Crystal record: YPo (R-3m)

This crystal was modelled from DyPo (Fm-3m) by replacing Dy by Y.

How was it computed?
We optimised the atoms and lattice with plane-wave PBEsol in our DFT code, keeping the symmetry. For comparison we relaxed it with r2SCAN (VASP).

Computing times, on virtual CPUs of a shared AMD EPYC server
Method | k-points | One run
PBEsol (our DFT code) | 10×10×10 | 84 s on 1 CPU
r2SCAN (VASP) | 10×10×10 | not given
TM (VASP) | 10×10×10 | not given
HSE06 (our DFT code) | 6×6×6 | 41 s on 16 CPUs
HSE03 (VASP) | 6×6×6 | not given
One run is the wall time to compute the 4-atom cell from scratch, at fixed geometry with those k-points, plus any analysis of its bands, orbitals and charges, which differs between methods.

Spin-orbit coupling splits the 6p bands of Po by 2 eV or more, so the gaps, masses and densities of states of a method without it are rough. The density of states is a broadened average over interpolated bands, and can be 20% or more from the value at the Fermi level itself.

Where are the atoms?
data_YPo
_symmetry_space_group_name_H-M 'R-3m'
_symmetry_Int_Tables_number 166
_cell_length_a 4.383
_cell_length_b 4.383
_cell_length_c 11.022
_cell_angle_alpha 90
_cell_angle_beta 90
_cell_angle_gamma 120
loop_
_atom_site_label
_atom_site_fract_x
_atom_site_fract_y
_atom_site_fract_z
Y1 0 0 0
Po1 0 0 0.5

What does the calculation predict?
Property | Method and value
Formation energy (eV/atom) | PBEsol gives −0.987, r2SCAN gives −1.141
Volume per atom (Å³) | PBEsol gives 30.56, r2SCAN gives 31.77
Density of states within 0.4 eV of E_F (states/eV per atom) | PBEsol gives 0.67, r2SCAN gives 0.67

It has no band gap in PBEsol, and the states at the Fermi level are mainly Y d.

What has been measured?
A sample of this composition has been made, with a cell that fits Fm-3m (Inorg. Mater. (USSR) 11:7, OSTI 7361746, 1975).

What is known of its stability?
At 0 K, r2SCAN finds no imaginary vibration at the zone centre.